Relaxed structures: HfCoNiSi2

Films of HfCoNiSi2 with (100) faces were cut to different thicknesses. Each has the bulk's composition, and bare surfaces. The in-plane lattice was held at the bulk's, and all atoms relaxed.

HfCoNiSi2 (I-4m2), relaxed in r2SCAN (VASP):
{"group": "I-4m2", "cell": {"a": 3.688, "c": 9.674}, "sites": [["Co", "2b", 0, 0, 0.5], ["Hf", "2c", 0, 0.5, 0.25], ["Ni", "2a", 0, 0, 0], ["Si", "4f", 0, 0.5, 0.6312]]}

The (100) surface of HfCoNiSi2 (I-4m2), 3.7 Å film, relaxed in r2SCAN (VASP):
10
Lattice="9.6747 0 0 0 3.6879 0 0 0 14.8409" pbc="T T F"
Si 1.274 0 5.865
Co 0.13 1.844 6.201
Si 3.757 0 6.599
Ni 4.835 1.844 7.019
Hf 6.858 0 7.153
Hf 2.021 1.844 7.688
Ni 9.672 0 7.822
Si 8.594 1.844 8.242
Co 4.967 0 8.64
Si 6.112 1.844 8.976

The (100) surface of HfCoNiSi2 (I-4m2), 3.7 Å film, relaxed in PBEsol (VASP):
10
Lattice="9.6522 0 0 0 3.6812 0 0 0 14.8409" pbc="T T F"
Si 1.219 0 5.912
Co 0.084 1.841 6.296
Si 3.747 0 6.515
Ni 4.861 1.841 6.911
Hf 6.904 0 7.162
Hf 2.078 1.841 7.679
Ni 0.035 0 7.93
Si 8.573 1.841 8.326
Co 4.91 0 8.545
Si 6.045 1.841 8.929

The (100) surface of HfCoNiSi2 (I-4m2), 5.5 Å film, relaxed in r2SCAN (VASP) (doubtful: the cell's symmetry or starting geometry may have kept it from a lower structure):
15
Lattice="9.6747 0 0 0 3.6879 0 0 0 16.6818" pbc="T T F"
Si 1.188 0 6.268
Si 3.589 0 6.34
Co 0.017 1.844 6.557
Ni 4.781 1.844 6.562
Hf 7.286 0 6.764
Ni 0.13 0 8.341
Co 4.703 0 8.341
Hf 2.346 1.844 8.341
Si 6.04 1.844 8.341
Si 8.457 1.844 8.341
Hf 7.286 0 9.918
Co 0.017 1.844 10.124
Ni 4.781 1.844 10.119
Si 3.589 0 10.342
Si 1.188 0 10.414

The (100) surface of HfCoNiSi2 (I-4m2), 7.4 Å film, relaxed in r2SCAN (VASP):
20
Lattice="9.6747 0 0 0 3.6879 0 0 0 18.5227" pbc="T T F"
Si 1.009 0 6.335
Si 3.419 0 6.285
Ni 4.585 1.844 6.476
Hf 7.747 0 6.729
Co 9.608 1.844 6.787
Co 4.886 0 8.114
Si 6.154 1.844 8.097
Hf 2.28 1.844 8.24
Ni 0.084 0 8.544
Si 8.449 1.844 8.631
Si 3.612 0 9.892
Ni 4.921 1.844 9.979
Hf 7.118 0 10.283
Si 1.317 0 10.426
Co 0.049 1.844 10.408
Co 4.77 0 11.735
Hf 2.91 1.844 11.793
Ni 9.422 0 12.046
Si 5.846 1.844 12.188
Si 8.256 1.844 12.237
